Relaxed structures: TaPd2Au6

Films of TaPd2Au6 were cut with (001) or (100) faces. Each has the bulk's composition, and bare surfaces. Indices refer to the conventional cell of the ordered crystal (C2/m). The in-plane lattice was held at the bulk's, and all atoms relaxed.

TaPd2Au6 (C2/m), relaxed in PBEsol (VASP):
{"group": "C2/m", "cell": {"a": 12.355, "b": 3.927, "c": 6.421, "beta": 108.7}, "sites": [["Au", "4i", 0.1091, 0, 0.6724], ["Au", "4i", 0.1617, 0.5, 0.0059], ["Au", "4i", 0.2191, 0, 0.3348], ["Pd", "4i", 0.0507, 0.5, 0.3224], ["Ta", "2a", 0, 0, 0]]}

The (001) surface of TaPd2Au6 (C2/m), 12.2 Å film, relaxed in r2SCAN (VASP):
18
Lattice="6.5801 0.0201 0 -1.1958 3.7623 0 0 0 23.1503" pbc="T T F"
Au 0.05 0.016 6.511
Au 3.939 1.252 6.475
Pd 1.396 2.515 6.595
Ta 2.017 0.641 8.461
Au -0.514 1.908 8.549
Au 3.347 3.135 8.499
Au 3.955 1.257 10.53
Pd 1.444 2.53 10.454
Au 0.064 0.02 10.557
Au 2.025 0.643 12.621
Au 5.916 1.88 12.593
Pd 3.34 3.133 12.696
Au 5.298 3.755 14.601
Ta 3.962 1.259 14.689
Au 1.437 2.528 14.651
Au 5.93 1.885 16.64
Pd 3.388 3.148 16.555
Au 2.041 0.649 16.675

The (001) surface of TaPd2Au6 (C2/m), 12.2 Å film, relaxed in PBEsol (VASP):
18
Lattice="6.4819 0.0001 0 -1.1893 3.742 0 0 0 23.1503" pbc="T T F"
Au 3.892 1.237 6.525
Au 0.04 0.013 6.553
Pd 1.37 2.495 6.636
Ta 1.983 0.63 8.489
Au 3.292 3.106 8.53
Au -0.52 1.895 8.573
Au 3.896 1.238 10.542
Pd 1.408 2.507 10.481
Au 0.047 0.015 10.565
Au 1.989 0.632 12.608
Au 5.838 1.855 12.585
Pd 3.288 3.105 12.67
Au 1.404 2.506 14.62
Au 5.216 3.718 14.577
Ta 3.902 1.24 14.661
Pd 3.326 3.117 16.514
Au 1.992 0.633 16.625
Au 5.845 1.858 16.597

The (100) surface of TaPd2Au6 (C2/m), 11.7 Å film, relaxed in r2SCAN (VASP):
18
Lattice="3.9478 0 0 0 6.4858 0 0 0 23.9813" pbc="T T F"
Au 1.974 3.301 6.639
Au 0 1.377 7.077
Au 1.974 5.951 7.682
Pd 0 3.943 8.454
Ta 1.974 1.977 9.003
Pd 0 0.107 9.613
Au 1.974 4.542 10.334
Au 0 2.587 10.919
Au 1.974 0.702 11.614
Au 0 5.298 12.368
Au 1.974 3.413 13.062
Au 0 1.458 13.647
Pd 1.974 5.893 14.368
Ta 0 4.023 14.978
Pd 1.974 2.057 15.527
Au 0 0.048 16.299
Au 1.974 4.623 16.905
Au 0 2.699 17.342

The (100) surface of TaPd2Au6 (C2/m), 11.7 Å film, relaxed in PBEsol (VASP):
18
Lattice="3.9265 0 0 0 6.4214 0 0 0 23.9813" pbc="T T F"
Au 1.963 3.278 6.711
Au 0 1.373 7.151
Au 1.963 5.901 7.75
Pd 0 3.929 8.498
Ta 1.963 1.965 9.049
Pd 0 0.103 9.663
Au 1.963 4.51 10.357
Au 0 2.573 10.944
Au 1.963 0.703 11.635
Au 0 5.237 12.346
Au 1.963 3.368 13.038
Au 0 1.43 13.624
Pd 1.963 5.838 14.318
Ta 0 3.976 14.933
Pd 1.963 2.011 15.483
Au 0 0.039 16.231
Au 1.963 4.567 16.831
Au 0 2.663 17.27
